Relaxed structures: TaNb3C4

Hydrostatic pressure was applied to TaNb3C4. The atoms and the lattice relaxed at each pressure.

TaNb3C4 (C2/m), relaxed in PBE (CP2K):
{"group": "C2/m", "cell": {"a": 10.527, "b": 3.174, "c": 5.5, "beta": 100.03}, "sites": [["C", "4i", 0.1227, 0, 0.3777], ["C", "4i", 0.1241, 0.5, 0.8713], ["Nb", "2a", 0, 0, 0], ["Nb", "4i", 0.2488, 0.5, 0.2488], ["Ta", "2d", 0, 0.5, 0.5]]}

TaNb3C4 (C2/m), at 1.5 GPa, relaxed in r2SCAN (VASP):
{"group": "C2/m", "cell": {"a": 10.485, "b": 3.161, "c": 5.477, "beta": 100.04}, "sites": [["C", "4i", 0.1235, 0, 0.3767], ["C", "4i", 0.1245, 0.5, 0.8727], ["Nb", "2a", 0, 0, 0], ["Nb", "4i", 0.249, 0.5, 0.2488], ["Ta", "2d", 0, 0.5, 0.5]]}

TaNb3C4 (C2/m), at 1.5 GPa, relaxed in PBEsol (VASP):
{"group": "C2/m", "cell": {"a": 10.414, "b": 3.14, "c": 5.439, "beta": 100.03}, "sites": [["C", "4i", 0.1239, 0, 0.3762], ["C", "4i", 0.1246, 0.5, 0.8734], ["Nb", "2a", 0, 0, 0], ["Nb", "4i", 0.2491, 0.5, 0.2491], ["Ta", "2d", 0, 0.5, 0.5]]}

TaNb3C4 (C2/m), at 1.5 GPa, relaxed in PBE (CP2K):
{"group": "C2/m", "cell": {"a": 10.511, "b": 3.168, "c": 5.492, "beta": 100.05}, "sites": [["C", "4i", 0.1227, 0, 0.3777], ["C", "4i", 0.1241, 0.5, 0.8713], ["Nb", "2a", 0, 0, 0], ["Nb", "4i", 0.2488, 0.5, 0.2488], ["Ta", "2d", 0, 0.5, 0.5]]}

TaNb3C4 (C2/m), at 3 GPa, relaxed in r2SCAN (VASP):
{"group": "C2/m", "cell": {"a": 10.469, "b": 3.156, "c": 5.469, "beta": 100.04}, "sites": [["C", "4i", 0.1236, 0, 0.3767], ["C", "4i", 0.1245, 0.5, 0.8728], ["Nb", "2a", 0, 0, 0], ["Nb", "4i", 0.249, 0.5, 0.2488], ["Ta", "2d", 0, 0.5, 0.5]]}

TaNb3C4 (C2/m), at 3 GPa, relaxed in PBEsol (VASP):
{"group": "C2/m", "cell": {"a": 10.399, "b": 3.135, "c": 5.431, "beta": 100.03}, "sites": [["C", "4i", 0.124, 0, 0.3762], ["C", "4i", 0.1246, 0.5, 0.8734], ["Nb", "2a", 0, 0, 0], ["Nb", "4i", 0.2492, 0.5, 0.2491], ["Ta", "2d", 0, 0.5, 0.5]]}

TaNb3C4 (C2/m), at 3 GPa, relaxed in PBE (CP2K):
{"group": "C2/m", "cell": {"a": 10.494, "b": 3.163, "c": 5.484, "beta": 100.05}, "sites": [["C", "4i", 0.1227, 0, 0.3777], ["C", "4i", 0.1241, 0.5, 0.8714], ["Nb", "2a", 0, 0, 0], ["Nb", "4i", 0.2488, 0.5, 0.2488], ["Ta", "2d", 0, 0.5, 0.5]]}

TaNb3C4 (C2/m), at 4.5 GPa, relaxed in r2SCAN (VASP):
{"group": "C2/m", "cell": {"a": 10.454, "b": 3.152, "c": 5.461, "beta": 100.03}, "sites": [["C", "4i", 0.1236, 0, 0.3767], ["C", "4i", 0.1244, 0.5, 0.8728], ["Nb", "2a", 0, 0, 0], ["Nb", "4i", 0.2491, 0.5, 0.2486], ["Ta", "2d", 0, 0.5, 0.5]]}

TaNb3C4 (C2/m), at 4.5 GPa, relaxed in PBEsol (VASP):
{"group": "C2/m", "cell": {"a": 10.383, "b": 3.13, "c": 5.423, "beta": 100.03}, "sites": [["C", "4i", 0.124, 0, 0.3762], ["C", "4i", 0.1246, 0.5, 0.8734], ["Nb", "2a", 0, 0, 0], ["Nb", "4i", 0.2492, 0.5, 0.2488], ["Ta", "2d", 0, 0.5, 0.5]]}

TaNb3C4 (C2/m), at 4.5 GPa, relaxed in PBE (CP2K):
{"group": "C2/m", "cell": {"a": 10.478, "b": 3.159, "c": 5.474, "beta": 100.03}, "sites": [["C", "4i", 0.1227, 0, 0.3777], ["C", "4i", 0.1241, 0.5, 0.8714], ["Nb", "2a", 0, 0, 0], ["Nb", "4i", 0.2489, 0.5, 0.2487], ["Ta", "2d", 0, 0.5, 0.5]]}
